Relaxed structures: TaTe4

Biaxial strain was applied to TaTe4 in the (001) plane. Positive strain is tensile. The atoms and the rest of the lattice relaxed, so that the only stress is the imposed one.

TaTe4 (P4/mcc), -1.2% biaxial strain in the (001) plane, relaxed in PBEsol (GPAW):
{"group": "P4/mcc", "cell": {"a": 6.41, "c": 6.79}, "sites": [["Ta", "2a", 0, 0, 0.25], ["Te", "8m", 0.1487, 0.3261, 0.5]]}

TaTe4 (P4/mcc), -2.4% biaxial strain in the (001) plane, relaxed in PBEsol (GPAW):
{"group": "P4/mcc", "cell": {"a": 6.332, "c": 6.812}, "sites": [["Ta", "2a", 0, 0, 0.25], ["Te", "8m", 0.1521, 0.3276, 0.5]]}

TaTe4 (P4/mcc), -3.6% biaxial strain in the (001) plane, relaxed in PBEsol (GPAW):
{"group": "P4/mcc", "cell": {"a": 6.254, "c": 6.843}, "sites": [["Ta", "2a", 0, 0, 0.25], ["Te", "8m", 0.155, 0.3287, 0.5]]}

TaTe4 (P4/mcc), -3.6% biaxial strain in the (001) plane, other dimensions held, relaxed in PBEsol (GPAW):
{"group": "P4/mcc", "cell": {"a": 6.254, "c": 6.775}, "sites": [["Ta", "2a", 0, 0, 0.25], ["Te", "8m", 0.1556, 0.3296, 0.5]]}
